Relaxed structures: GeO2

In GeO2, one Ge atom in 8 was replaced by Pd or Pb. All runs used one cell of 24 atoms, in which the atoms and the lattice relaxed.

Pd substituting for Ge in GeO2 (Pbcn), 1 in 8, relaxed in HSE06:
24
Lattice="-4.3135 0 -4.8078 4.316 0 -4.81 4.3148 -5.3403 -0.0011" pbc="T T T"
Ge -0.012 -0.844 -8.454
Ge 2.16 -3.486 -8.416
O 3.292 -4.753 -7.666
O 3.153 -2.061 -7.589
O 1.023 -0.631 -6.873
O 1.177 -3.277 -6.82
Pd 4.316 -4.561 -6.012
Ge 2.166 -1.846 -5.995
O -1.174 -3.277 -5.203
O 3.317 -0.603 -5.213
O 3.148 -3.227 -5.139
O -1.02 -0.631 -5.149
O 5.34 -4.753 -4.358
O 0.992 -4.727 -4.434
O 5.48 -2.061 -4.436
O 1.151 -2.049 -4.429
Ge 2.158 -3.512 -3.607
Ge 0.015 -0.844 -3.568
O 3.324 -4.727 -2.781
O 3.166 -2.049 -2.786
O 1.169 -3.227 -2.076
O 1 -0.603 -2.001
Ge 4.315 -4.487 -1.203
Ge 2.151 -1.846 -1.22

Pd substituting for Ge in GeO2 (Pbcn), 1 in 8, relaxed in PBEsol:
24
Lattice="-4.3307 0 -4.8377 4.3334 0 -4.8401 4.332 -5.3699 -0.0012" pbc="T T T"
Ge 2.168 -3.509 -8.469
Ge -0.012 -0.852 -8.506
O 3.295 -4.791 -7.708
O 3.169 -2.081 -7.632
O 1.178 -3.288 -6.864
O 1.039 -0.623 -6.924
Pd 4.334 -4.58 -6.05
Ge 2.173 -1.854 -6.032
O -1.175 -3.288 -5.233
O 3.177 -3.231 -5.161
O -1.036 -0.623 -5.174
O 3.324 -0.597 -5.241
O 1.001 -4.762 -4.466
O 1.148 -2.072 -4.461
O 5.498 -2.081 -4.468
O 5.372 -4.791 -4.391
Ge 2.167 -3.537 -3.63
Ge 0.015 -0.852 -3.591
O 3.333 -4.762 -2.794
O 3.186 -2.072 -2.798
O 1.157 -3.231 -2.099
O 1.01 -0.597 -2.018
Ge 4.332 -4.509 -1.211
Ge 2.161 -1.854 -1.228

Pd substituting for Ge in GeO2 (Pbcn), 1 in 8, relaxed in r2SCAN:
24
Lattice="-4.3176 0 -4.8196 4.3237 0 -4.8251 4.3207 -5.3547 -0.0027" pbc="T T T"
Ge -0.009 -0.847 -8.479
Ge 2.166 -3.494 -8.44
O 3.291 -4.772 -7.696
O 3.164 -2.071 -7.608
O 1.037 -0.636 -6.901
O 1.181 -3.286 -6.838
Pd 4.324 -4.569 -6.031
Ge 2.169 -1.851 -6.012
O -1.173 -3.286 -5.218
O -1.029 -0.636 -5.155
O 3.32 -0.603 -5.23
O 3.157 -3.224 -5.146
O 5.485 -2.071 -4.453
O 5.358 -4.772 -4.365
O 0.998 -4.741 -4.447
O 1.149 -2.056 -4.443
Ge 2.163 -3.523 -3.618
Ge 0.017 -0.847 -3.577
O 3.328 -4.741 -2.789
O 3.176 -2.056 -2.793
O 1.168 -3.224 -2.091
O 1.005 -0.603 -2.006
Ge 4.321 -4.498 -1.208
Ge 2.156 -1.851 -1.224

Pd substituting for Ge in GeO2 (Pbcn), 1 in 8, relaxed in r2SCAN+rVV10:
24
Lattice="-4.3049 0 -4.8115 4.3117 0 -4.8177 4.3083 -5.344 -0.0031" pbc="T T T"
Ge -0.008 -0.847 -8.466
Ge 2.16 -3.487 -8.427
O 3.28 -4.764 -7.684
O 3.157 -2.068 -7.596
O 1.037 -0.633 -6.891
O 1.176 -3.278 -6.827
Pd 4.313 -4.559 -6.021
Ge 2.163 -1.846 -6.003
O -1.167 -3.278 -5.21
O 3.309 -0.599 -5.222
O 3.152 -3.216 -5.137
O -1.029 -0.633 -5.145
O 5.345 -4.764 -4.359
O 0.998 -4.733 -4.44
O 1.144 -2.054 -4.437
O 5.468 -2.068 -4.447
Ge 2.157 -3.517 -3.612
Ge 0.017 -0.847 -3.571
O 3.316 -4.733 -2.785
O 3.169 -2.054 -2.788
O 1.162 -3.216 -2.088
O 1.005 -0.599 -2.003
Ge 4.309 -4.488 -1.207
Ge 2.15 -1.846 -1.222

Pb substituting for Ge in GeO2 (Pbcn), 1 in 8, relaxed in HSE06:
24
Lattice="-4.3402 0 -4.8093 4.4413 0 -4.9004 4.3908 -5.4022 -0.0456" pbc="T T T"
Ge 0.085 -0.889 -8.57
Ge 2.284 -3.538 -8.519
O 3.406 -4.839 -7.854
O 3.299 -2.142 -7.654
O 1.134 -0.696 -7.013
O 1.283 -3.344 -6.889
Pb 4.454 -4.474 -6.114
Ge 2.201 -1.846 -6.086
O 3.436 -0.623 -5.33
O -1.156 -3.344 -5.248
O 3.162 -3.179 -5.17
O -1.007 -0.696 -5.124
O 5.609 -2.142 -4.575
O 1.049 -4.774 -4.474
O 1.187 -2.048 -4.48
O 5.502 -4.839 -4.374
Ge 2.233 -3.513 -3.664
Ge 0.041 -0.889 -3.567
O 3.418 -4.774 -2.854
O 3.279 -2.048 -2.847
O 1.305 -3.179 -2.158
O 1.031 -0.623 -1.998
Ge 4.403 -4.542 -1.259
Ge 2.265 -1.846 -1.242

Pb substituting for Ge in GeO2 (Pbcn), 1 in 8, relaxed in PBEsol:
24
Lattice="-4.358 0 -4.8377 4.4658 0 -4.9351 4.4119 -5.4318 -0.0487" pbc="T T T"
Ge 2.3 -3.56 -8.576
Ge 0.091 -0.898 -8.628
O 3.413 -4.884 -7.905
O 3.327 -2.165 -7.698
O 1.156 -0.687 -7.069
O 1.292 -3.356 -6.937
Pb 4.479 -4.493 -6.157
Ge 2.214 -1.852 -6.128
O 3.45 -0.616 -5.366
O -1.157 -3.356 -5.279
O 3.192 -3.177 -5.194
O -1.022 -0.687 -5.147
O 5.631 -2.165 -4.616
O 1.061 -4.808 -4.506
O 1.187 -2.071 -4.517
O 5.546 -4.884 -4.408
Ge 2.246 -3.536 -3.689
Ge 0.044 -0.898 -3.588
O 3.432 -4.808 -2.872
O 3.306 -2.071 -2.861
O 1.301 -3.177 -2.184
O 1.043 -0.616 -2.012
Ge 4.425 -4.563 -1.27
Ge 2.279 -1.852 -1.25

Pb substituting for Ge in GeO2 (Pbcn), 1 in 8, relaxed in r2SCAN:
24
Lattice="-4.3446 0 -4.8203 4.4497 0 -4.9151 4.3971 -5.4135 -0.0474" pbc="T T T"
Ge 0.089 -0.891 -8.594
Ge 2.29 -3.546 -8.542
O 3.406 -4.856 -7.88
O 3.312 -2.151 -7.672
O 1.146 -0.695 -7.037
O 1.286 -3.35 -6.908
Pb 4.463 -4.481 -6.132
Ge 2.206 -1.849 -6.103
O -1.154 -3.35 -5.262
O 3.44 -0.622 -5.346
O 3.169 -3.178 -5.179
O -1.014 -0.695 -5.132
O 5.614 -2.151 -4.592
O 1.055 -4.786 -4.487
O 1.185 -2.054 -4.495
O 5.519 -4.856 -4.384
Ge 2.238 -3.522 -3.675
Ge 0.042 -0.891 -3.575
O 3.421 -4.786 -2.862
O 3.291 -2.054 -2.854
O 1.307 -3.178 -2.17
O 1.036 -0.622 -2.003
Ge 4.41 -4.55 -1.264
Ge 2.27 -1.849 -1.247

Pb substituting for Ge in GeO2 (Pbcn), 1 in 8, relaxed in r2SCAN+rVV10:
24
Lattice="-4.333 0 -4.8127 4.4372 0 -4.9068 4.3851 -5.4009 -0.0471" pbc="T T T"
Ge 0.088 -0.89 -8.58
Ge 2.284 -3.538 -8.528
O 3.395 -4.848 -7.867
O 3.305 -2.147 -7.659
O 1.145 -0.691 -7.027
O 1.281 -3.341 -6.896
Pb 4.45 -4.469 -6.122
Ge 2.199 -1.842 -6.092
O -1.15 -3.341 -5.253
O 3.428 -0.618 -5.338
O 3.164 -3.168 -5.169
O -1.015 -0.691 -5.122
O 5.596 -2.147 -4.585
O 1.054 -4.777 -4.479
O 1.179 -2.052 -4.488
O 5.506 -4.848 -4.376
Ge 2.232 -3.517 -3.668
Ge 0.042 -0.89 -3.569
O 3.409 -4.777 -2.857
O 3.284 -2.052 -2.848
O 1.3 -3.168 -2.168
O 1.035 -0.618 -1.998
Ge 4.398 -4.538 -1.262
Ge 2.264 -1.842 -1.245
